Relaxed structures: InGa3P4

In InGa3P4, every In atom was replaced by Al or Sb. Each began in the structure of InGa3P4, and the atoms and the lattice relaxed within its symmetry.

InGa3P4 (P3m1), relaxed in r2SCAN (VASP):
{"group": "P3m1", "cell": {"a": 3.914, "c": 12.965}, "sites": [["Ga", "1b", "1/3", "2/3", 0.0006], ["Ga", "1c", "2/3", "1/3", 0.2427], ["Ga", "1c", "2/3", "1/3", 0.7579], ["In", "1b", "1/3", "2/3", 0.502], ["P", "1b", "1/3", "2/3", 0.1834], ["P", "1b", "1/3", "2/3", 0.6984], ["P", "1c", "2/3", "1/3", 0.4242], ["P", "1c", "2/3", "1/3", 0.9408]]}

InGa3P4 (P3m1), relaxed in PBEsol+D3(BJ) (GPAW):
{"group": "P3m1", "cell": {"a": 3.896, "c": 12.889}, "sites": [["Ga", "1b", "1/3", "2/3", 0.0003], ["Ga", "1c", "2/3", "1/3", 0.2432], ["Ga", "1c", "2/3", "1/3", 0.757], ["In", "1b", "1/3", "2/3", 0.5023], ["P", "1b", "1/3", "2/3", 0.1838], ["P", "1b", "1/3", "2/3", 0.6972], ["P", "1c", "2/3", "1/3", 0.4257], ["P", "1c", "2/3", "1/3", 0.9405]]}

InGa3P4 (P3m1), relaxed in mBEEF (VASP):
{"group": "P3m1", "cell": {"a": 3.933, "c": 13.039}, "sites": [["Ga", "1b", "1/3", "2/3", 0.9993], ["Ga", "1c", "2/3", "1/3", 0.2423], ["Ga", "1c", "2/3", "1/3", 0.7566], ["In", "1b", "1/3", "2/3", 0.5036], ["P", "1b", "1/3", "2/3", 0.1831], ["P", "1b", "1/3", "2/3", 0.6992], ["P", "1c", "2/3", "1/3", 0.4257], ["P", "1c", "2/3", "1/3", 0.9402]]}

AlGa3P4 (P3m1), relaxed in r2SCAN (VASP):
{"group": "P3m1", "cell": {"a": 3.846, "c": 12.681}, "sites": [["Al", "1b", "1/3", "2/3", 0.4998], ["Ga", "1b", "1/3", "2/3", 0.0003], ["Ga", "1c", "2/3", "1/3", 0.2502], ["Ga", "1c", "2/3", "1/3", 0.7507], ["P", "1b", "1/3", "2/3", 0.1871], ["P", "1b", "1/3", "2/3", 0.6872], ["P", "1c", "2/3", "1/3", 0.4371], ["P", "1c", "2/3", "1/3", 0.9375]]}

AlGa3P4 (P3m1), relaxed in mBEEF (VASP):
{"group": "P3m1", "cell": {"a": 3.858, "c": 12.677}, "sites": [["Al", "1b", "1/3", "2/3", 0.4973], ["Ga", "1b", "1/3", "2/3", 0.0021], ["Ga", "1c", "2/3", "1/3", 0.2518], ["Ga", "1c", "2/3", "1/3", 0.7518], ["P", "1b", "1/3", "2/3", 0.1878], ["P", "1b", "1/3", "2/3", 0.685], ["P", "1c", "2/3", "1/3", 0.4363], ["P", "1c", "2/3", "1/3", 0.9379]]}

SbGa3P4 (P3m1), unstable to distortion according to a learned potential, relaxed in PBEsol (Quantum ESPRESSO):
{"group": "P3m1", "cell": {"a": 3.842, "c": 13.952}, "sites": [["Ga", "1b", "1/3", "2/3", 0.0019], ["Ga", "1c", "2/3", "1/3", 0.2279], ["Ga", "1c", "2/3", "1/3", 0.7751], ["P", "1b", "1/3", "2/3", 0.1747], ["P", "1b", "1/3", "2/3", 0.7209], ["P", "1c", "2/3", "1/3", 0.4006], ["P", "1c", "2/3", "1/3", 0.9481], ["Sb", "1b", "1/3", "2/3", 0.5008]]}

SbGa3P4 (P3m1), unstable to distortion according to a learned potential, relaxed in PBEsol+D3(BJ) (GPAW):
{"group": "P3m1", "cell": {"a": 3.835, "c": 13.852}, "sites": [["Ga", "1b", "1/3", "2/3", 0.0018], ["Ga", "1c", "2/3", "1/3", 0.2295], ["Ga", "1c", "2/3", "1/3", 0.7734], ["P", "1b", "1/3", "2/3", 0.1751], ["P", "1b", "1/3", "2/3", 0.7173], ["P", "1c", "2/3", "1/3", 0.4031], ["P", "1c", "2/3", "1/3", 0.9468], ["Sb", "1b", "1/3", "2/3", 0.5031]]}

SbGa3P4 (P3m1), unstable to distortion according to a learned potential, relaxed in mBEEF (VASP):
{"group": "P3m1", "cell": {"a": 3.874, "c": 14.12}, "sites": [["Ga", "1b", "1/3", "2/3", 0.0016], ["Ga", "1c", "2/3", "1/3", 0.2266], ["Ga", "1c", "2/3", "1/3", 0.7765], ["P", "1b", "1/3", "2/3", 0.175], ["P", "1b", "1/3", "2/3", 0.7236], ["P", "1c", "2/3", "1/3", 0.3998], ["P", "1c", "2/3", "1/3", 0.9497], ["Sb", "1b", "1/3", "2/3", 0.497]]}
